Trigonal Cd2Be2S3Te from first principles

Cd2Be2S3Te was modelled from Cd2Zn2S3Te (P3m1; itself made from ZnS by substitution) by replacing Zn by Be.

We optimised the atoms and lattice with plane-wave PBE in VASP, keeping the symmetry. We then ran the hybrid HSEsol (VASP) on the result. For comparison we relaxed it with the machine-learned potential MACE-MPA-0 and LDA (GPAW).

Computing times, on virtual CPUs of a shared server
Method | k-points | One run
PBE (VASP) | 7×7×2 | not given
LDA (GPAW) | 7×7×2 | 38 s on 2 CPUs
r2SCAN+D3(BJ) (GPAW) | 7×7×2 | 2.1 min on 2 CPUs
HSEsol (VASP) | 4×4×1 | not given
MACE-MPA-0 | n/a | under 1 s on 1 CPU
One run is the wall time to compute the 8-atom cell from scratch, at fixed geometry with those k-points, plus any analysis of its bands, orbitals and charges, which differs between methods.

Spin-orbit coupling is left out of the properties listed below, though the crystal holds Te. The formation energy's elemental references include the S8 molecule.

The crystal is trigonal (P3m1). Its primitive cell in fractional coordinates:
a, b, c = 3.905, 3.905, 13.369 Å; α, β, γ = 90°, 90°, 120°
S 0.6667 0.3333 0.4349
S 0.3333 0.6667 0.6344
S 0.3333 0.6667 0.2325
Be 0.6667 0.3333 0.2795
Be 0.3333 0.6667 0.4804
Cd 0 0 0.7176
Cd 0.3333 0.6667 0.0447
Te 0 0 0.9261

Be has 4 S at 2.06 to 2.34 Å.

Property | Method and value
Band gap (eV) | PBE gives 0.00, HSEsol gives 0.32, LDA gives 0.00
Formation energy (eV/atom) | PBE gives −0.525, MACE-MPA-0 gives −0.576, LDA gives −0.612
Volume per atom (Å³) | PBE gives 22.07, MACE-MPA-0 gives 21.57, LDA gives 20.46
Bulk modulus (GPa) | PBE gives 55
Highest TO phonon at Γ (cm⁻¹) | PBE gives 597, MACE-MPA-0 gives 582

It has no band gap in PBE.

At 0 K, PBE finds no imaginary vibration at the zone centre, though MACE-MPA-0 finds almost no stiffness against one strain.